Computed properties of SrHfSb2 (R-3m)

The starting structure is that of ScN (Fm-3m), with Sc replaced by equal parts of Sr and Hf and N replaced by Sb in one ordered arrangement.

How was it computed?
VASP relaxed the cell in r2SCAN, with PBE PAW potentials (Sr_sv, Sb, Hf_pv), a 450 eV cutoff, Gaussian smearing of 0.1 eV. A copy was also relaxed with PBEsol (VASP) and the machine-learned potential PET-OMat-S.

Computing times, on virtual CPUs of a shared Intel Xeon server
Method | k-points | One run
r2SCAN (VASP) | 10×10×10 | not given
r2SCAN (GPAW) | 10×10×10 | 14 min on 8 CPUs
PBEsol (VASP) | 10×10×10 | not given
PET-OMat-S | n/a | under 1 s on 1 CPU
One run is the wall time to compute the 4-atom cell from scratch, at fixed geometry with those k-points, plus any analysis of its bands, orbitals and charges, which differs between methods.

The Fermi velocity is from interpolated bands, which at times puts it 10 to 20% too low. The density of states is a broadened average over interpolated bands, and can be 20% or more from the value at the Fermi level itself.

Where are the atoms?
{"space_group": "R-3m (No. 166, hexagonal axes)", "abc_angstrom": [4.288, 4.288, 22.663], "angles": [90, 90, 120], "sites": [["Sr", "3a", 0, 0, 0], ["Sb", "6c", 0, 0, 0.2371], ["Hf", "3b", 0, 0, 0.5]]}

What does the calculation predict?
Property | Method and value
Formation energy (eV/atom) | r2SCAN gives −0.918, PBEsol gives −0.752, PET-OMat-S gives −0.719
Volume per atom (Å³) | r2SCAN gives 30.08, PBEsol gives 28.87, PET-OMat-S gives 30.24
Bulk modulus (GPa) | PET-OMat-S gives 52
Density of states at E_F (states/eV per atom) | r2SCAN gives 0.17, PBEsol gives 0.23
Mean Fermi velocity (10⁵ m/s) | r2SCAN gives 5.7, PBEsol gives 6.3

It has no band gap in r2SCAN, and the states at the Fermi level are mainly Hf d and Sb p.

What is known of its stability?
At 0 K, PET-OMat-S finds no imaginary vibration in a supercell of 16 atoms.